Triclinic Na8TiSiO8 from first principles

This crystal was built from Na4SiO4 (P-1) by replacing 50% of the Si by Ti in an ordered pattern.

Method
Structure relaxed by PBEsol in the program GPAW. Also run on that structure: the hybrid HSE06 (VASP). Relaxed separately: the machine-learned potential SevenNet-0.

Computing times, on virtual CPUs of a shared server
Method | k-points | One run
PBEsol (GPAW) | 4×4×3 | 4.4 min on 6 CPUs
LAK (VASP) | 4×4×3 | not given
HSE06 (VASP) | 3×2×2 | not given
SevenNet-0 | n/a | under 1 s on 1 CPU
One run is the wall time to compute the 18-atom cell from scratch, at fixed geometry with those k-points, plus any analysis of its bands, orbitals and charges, which differs between methods.

Properties
Property | Method and value
Band gap (eV) | PBEsol gives 3.24, HSE06 gives 4.87
Formation energy (eV/atom) | PBEsol gives −2.108, SevenNet-0 gives −2.132
Volume per atom (Å³) | PBEsol gives 13.46, SevenNet-0 gives 13.89
Bulk modulus (GPa) | SevenNet-0 gives 51

In PBEsol the gap is indirect; the valence edge is mainly O p; the conduction edge is mainly Na s and O s. Local-orbital PBE in the program CP2K has no result, as its relaxation didn't settle in 14 steps.

Stability
At 0 K, SevenNet-0 finds no imaginary vibration in a supercell of 72 atoms. Its PBEsol energy of mixing from Na4SiO4 and Na4TiO4 in the P-1 structure is +4 meV/atom.

Structure
The crystal is triclinic, P1 (No. 1), with a = 5.660 Å, b = 5.671 Å, c = 8.585 Å, α = 81.4°, β = 71.6°, γ = 68.1°. Its sites are O (0.354, 0.959, 0.852), (0.787, 0.538, 0.869), (0.201, 0.477, 0.120), (0.850, 0.958, 0.698), (0.137, 0.024, 0.308), (0.650, 0.659, 0.584), (0.673, 0.028, 0.134), (0.350, 0.351, 0.435); Na (0.981, 0.235, 0.059), (0.447, 0.742, 0.099), (0.890, 0.769, 0.325), (0.259, 0.744, 0.521), (0.738, 0.257, 0.494), (0.551, 0.262, 0.890), (0.023, 0.767, 0.929), (0.105, 0.231, 0.681); Ti (0.344, 0.221, 0.256); Si (0.658, 0.778, 0.746).